PbSnP2 (R3m)

This crystal was modelled from PbGeAs2 (R3m; itself made from InAs by substitution) by replacing Ge by Sn, then replacing As by P.

How was it computed?
PBE+D3(BJ): plane-wave DFT (VASP), gave the structure
HSE06@PBE: hybrid DFT (GPAW), at the PBE+D3(BJ) geometry
r2SCAN+rVV10: meta-GGA DFT (VASP), at the PBE+D3(BJ) geometry

Computing times, on virtual CPUs of a shared server
Method | k-points | One run
PBE+D3(BJ) (VASP) | 8×8×8 | not given
r2SCAN+rVV10 (VASP) | 8×8×8 | not given
HSE06@PBE (GPAW) | 5×5×5 | 15 min on 2 CPUs
One run is the wall time to compute the 4-atom cell from scratch, at fixed geometry with those k-points, plus any analysis of its bands, orbitals and charges, which differs between methods.

A machine-learned potential finds that this structure, once disturbed, distorts and gains at least 66 meV per atom. Spin-orbit coupling is left out of the properties listed below, though the crystal holds Pb. The formation energy's elemental references include orthorhombic P. In PBE+D3(BJ), the valence edge lies off the points of symmetry and was only roughly located, which at times puts the hole mass 10% or more off.

Where are the atoms?
The crystal is trigonal (R3m). Its primitive cell in extended XYZ format, in Å:
4
Lattice="-4.0195 0 0 2.0098 -3.481 0 2.0098 1.1603 8.7191" pbc="T T T"
Sn 2.01 -1.16 7.304
P 0 -2.321 8.416
P 2.01 -1.16 4.817
Pb 0 0 3.441

Sn has 4 P at 2.49 to 2.57 Å.

What is known of its stability?
In PBE+D3(BJ) it is unstable against its elements.

What does the calculation predict?
Band gap (eV): PBE+D3(BJ) gives 0.46, HSE06@PBE gives 0.88, r2SCAN+rVV10 gives 0.59
Formation energy (eV/atom): PBE+D3(BJ) gives 0.127
Volume per atom (Å³): PBE+D3(BJ) gives 30.50
Harmonic-mean electron mass (m_e): PBE+D3(BJ) gives 0.389
Harmonic-mean hole mass (m_e): PBE+D3(BJ) gives 0.41

In PBE+D3(BJ) the gap is indirect; the valence edge is mainly P p; the conduction edge is mainly Sn s, Pb p and P p.